Pb7Si3C4 (R3m)

Pb7Si3C4 was modelled from Ge7Si3C4 (R3m; itself made from Ge by substitution) by replacing Ge by Pb.

PBEsol: plane-wave DFT (our DFT code), gave the structure
PET-MAD-S 1.6: machine-learned potential, relaxed for itself
r2SCAN: meta-GGA DFT (our DFT code), relaxed for itself

Computing times, on virtual CPUs of a shared AMD EPYC server
Method | k-points | One run
PBEsol (our DFT code) | 10×10×10 | 2.5 min on 2 CPUs
r2SCAN (our DFT code) | 10×10×10 | 2.6 min on 2 CPUs
PET-MAD-S 1.6 | n/a | under 1 s on 1 CPU
One run is the wall time to compute the 14-atom cell from scratch, at fixed geometry with those k-points, plus any analysis of its bands, orbitals and charges, which differs between methods.

An atom moved by 0.9 Å as the cell relaxed, so its bonds may not be those that it was built with. The cell's proportions changed by 46% as it relaxed. A machine-learned potential finds that this structure, once disturbed, distorts and gains at least 125 meV per atom. The formation energy's elemental references include diamond-cubic C. The density of states is a broadened average over interpolated bands, and can be 20% or more from the value at the Fermi level itself.

Method | Formation energy (eV/atom) | Volume per atom (Å³) | Density of states within 0.4 eV of E_F (states/eV per atom) | Highest phonon at Γ (cm⁻¹)
PBEsol | 0.809 | 21.59 | 0.35 | 1438
PET-MAD-S 1.6 | 0.829 | 22.49 | n/a | 1503
r2SCAN | 0.790 | 22.49 | 0.32 | n/a

It has no band gap in PBEsol, and the states at the Fermi level are mainly Pb p and C p. GAM in the program VASP disagrees on the volume per atom, giving 24.12 Å³.

At 0 K, PBEsol finds a vibration that is very soft or unstable. In PBEsol it is unstable against its elements.

Trigonal, R3m (No. 160, hexagonal axes), with a = 3.394 Å, c = 90.881 Å
C 3a (0, 0, 0.4122), 3a (0, 0, 0.4267), 3a (0, 0, 0.1320), 3a (0, 0, 0.5737)
Si 3a (0, 0, 0.9971), 3a (0, 0, 0.2450), 3a (0, 0, 0.2717)
Pb 3a (0, 0, 0.6884), 3a (0, 0, 0.7298), 3a (0, 0, 0.1076), 3a (0, 0, 0.8107), 3a (0, 0, 0.8449), 3a (0, 0, 0.5466), 3a (0, 0, 0.9636)